Crystal record: HfTa2MoW2C6 (Pm)

HfTa2MoW2C6 was built from HfTa2Mo3C6 (Pm; itself made from TaC by substitution) by replacing 66.7% of the Mo by W in an ordered pattern.

How was it computed?
The geometry is from PBEsol (VASP, 520 eV cutoff) under symmetry constraints. Values from the machine-learned potential PET-OMat-S follow a separate relaxation.

Computing times, on virtual CPUs of a shared server
Method | k-points | One run
PBEsol (VASP) | 6×10×4 | 4.6 min on 2 CPUs
PET-OMat-S | n/a | under 1 s on 1 CPU
One run is the wall time to compute the 12-atom cell from scratch, at fixed geometry with those k-points, plus any analysis of its bands, orbitals and charges, which differs between methods.

A machine-learned potential finds that this structure, once disturbed, distorts and gains at least 6 meV per atom. The density of states is a broadened average over interpolated bands, and can be 20% or more from the value at the Fermi level itself. The formation energy's elemental references include diamond-cubic C.

Where are the atoms?
data_HfTa2MoW2C6
_symmetry_space_group_name_H-M 'Pm'
_symmetry_Int_Tables_number 6
_cell_length_a 5.402
_cell_length_b 3.121
_cell_length_c 7.664
_cell_angle_alpha 90
_cell_angle_beta 90.38
_cell_angle_gamma 90
loop_
_atom_site_label
_atom_site_fract_x
_atom_site_fract_y
_atom_site_fract_z
C1 0.6589 0 0.1649
C2 0.1668 0.5 0.1546
C3 0.0064 0 0.5049
C4 0.8383 0.5 0.8302
C5 0.4964 0.5 0.506
C6 0.3339 0 0.8387
W1 0.9746 0 0.0039
Mo1 0.5175 0.5 0.993
W2 0.6723 0 0.6694
Hf1 0.8295 0.5 0.3362
Ta1 0.3321 0 0.327
Ta2 0.1734 0.5 0.6712

What does the calculation predict?
Property | PBEsol | PET-OMat-S
Formation energy (eV/atom) | −0.342 | −0.300
Volume per atom (Å³) | 10.77 | 11.04
Density of states within 0.4 eV of E_F (states/eV per atom) | 0.38 | n/a

It has no band gap in PBEsol.

What is known of its stability?
At 0 K, PET-OMat-S finds it unstable against strain.